Relaxed structures: SnGe6Si

In SnGe6Si, one Ge atom in 24 (site 1 of 6) was replaced by C or Al. All runs used one cell of 32 atoms, in which the atoms and the lattice relaxed.

SnGe6Si (R3m), relaxed in r2SCAN:
{"group": "R3m", "cell": {"a": 4.077, "c": 39.957}, "sites": [["Ge", "3a", 0, 0, 0.0654], ["Ge", "3a", 0, 0, 0.2487], ["Ge", "3a", 0, 0, 0.5004], ["Ge", "3a", 0, 0, 0.5619], ["Ge", "3a", 0, 0, 0.7521], ["Ge", "3a", 0, 0, 0.8137], ["Si", "3a", 0, 0, 0.3087], ["Sn", "3a", 0, 0, 0.9991]]}

C substituting for Ge (site 1 of 6) in SnGe6Si (R3m), 1 in 24, relaxed in r2SCAN:
{"group": "R3m", "cell": {"a": 8.066, "c": 39.485}, "sites": [["C", "3a", 0, 0, 0.2491], ["Ge", "3a", 0, 0, 0.0654], ["Ge", "3a", 0, 0, 0.501], ["Ge", "3a", 0, 0, 0.5627], ["Ge", "3a", 0, 0, 0.7522], ["Ge", "3a", 0, 0, 0.8168], ["Ge", "9b", 0.0004, 0.5002, 0.2489], ["Ge", "9b", 0.0035, 0.5017, 0.0645], ["Ge", "9b", 0.1668, 0.3337, 0.0854], ["Ge", "9b", 0.167, 0.3341, 0.1471], ["Ge", "9b", 0.1706, 0.3412, 0.8354], ["Ge", "9b", 0.185, 0.37, 0.8979], ["Si", "3a", 0, 0, 0.2983], ["Si", "9b", 0.0017, 0.5009, 0.3088], ["Sn", "3a", 0, 0, 0.9991], ["Sn", "9b", 0.0119, 0.506, 0.9971]]}

C substituting for Ge (site 1 of 6) in SnGe6Si (R3m), 1 in 24, relaxed in PBEsol:
{"group": "R3m", "cell": {"a": 8.051, "c": 39.467}, "sites": [["C", "3a", 0, 0, 0.7511], ["Ge", "3a", 0, 0, 0.1829], ["Ge", "3a", 0, 0, 0.2476], ["Ge", "3a", 0, 0, 0.4371], ["Ge", "3a", 0, 0, 0.4989], ["Ge", "3a", 0, 0, 0.9347], ["Ge", "9b", 0.0005, 0.5002, 0.248], ["Ge", "9b", 0.0008, 0.5004, 0.1863], ["Ge", "9b", 0.0012, 0.5006, 0.7513], ["Ge", "9b", 0.0081, 0.504, 0.4977], ["Ge", "9b", 0.039, 0.5195, 0.4352], ["Ge", "9b", 0.1683, 0.3366, 0.2689], ["Si", "3a", 0, 0, 0.7021], ["Si", "9b", 0.1677, 0.3354, 0.0247], ["Sn", "3a", 0, 0, 0.0009], ["Sn", "9b", 0.1732, 0.3465, 0.3361]]}

Al substituting for Ge (site 1 of 6) in SnGe6Si (R3m), 1 in 24, relaxed in r2SCAN:
{"group": "R3m", "cell": {"a": 8.152, "c": 40.067}, "sites": [["Al", "3a", 0, 0, 0.2489], ["Ge", "3a", 0, 0, 0.0654], ["Ge", "3a", 0, 0, 0.5005], ["Ge", "3a", 0, 0, 0.5621], ["Ge", "3a", 0, 0, 0.7524], ["Ge", "3a", 0, 0, 0.8134], ["Ge", "9b", 0.0008, 0.5004, 0.8139], ["Ge", "9b", 0.0023, 0.5012, 0.5006], ["Ge", "9b", 0.1667, 0.3333, 0.0856], ["Ge", "9b", 0.1673, 0.3346, 0.399], ["Ge", "9b", 0.1682, 0.3364, 0.8952], ["Ge", "9b", 0.1687, 0.3375, 0.5811], ["Si", "3a", 0, 0, 0.3093], ["Si", "9b", 0.0006, 0.5003, 0.3079], ["Sn", "3a", 0, 0, 0.999], ["Sn", "9b", 0.1667, 0.3334, 0.3329]]}

Al substituting for Ge (site 1 of 6) in SnGe6Si (R3m), 1 in 24, relaxed in PBEsol:
{"group": "R3m", "cell": {"a": 8.143, "c": 40.025}, "sites": [["Al", "3a", 0, 0, 0.249], ["Ge", "3a", 0, 0, 0.0653], ["Ge", "3a", 0, 0, 0.5005], ["Ge", "3a", 0, 0, 0.5622], ["Ge", "3a", 0, 0, 0.7523], ["Ge", "3a", 0, 0, 0.8134], ["Ge", "9b", 0, 0.5, 0.7522], ["Ge", "9b", 0.0009, 0.5004, 0.8139], ["Ge", "9b", 0.0023, 0.5012, 0.5006], ["Ge", "9b", 0.1673, 0.3346, 0.3989], ["Ge", "9b", 0.1683, 0.3366, 0.8953], ["Ge", "9b", 0.1688, 0.3376, 0.5811], ["Si", "3a", 0, 0, 0.3094], ["Si", "9b", 0.0007, 0.5003, 0.3079], ["Sn", "3a", 0, 0, 0.999], ["Sn", "9b", 0.1668, 0.3336, 0.3329]]}
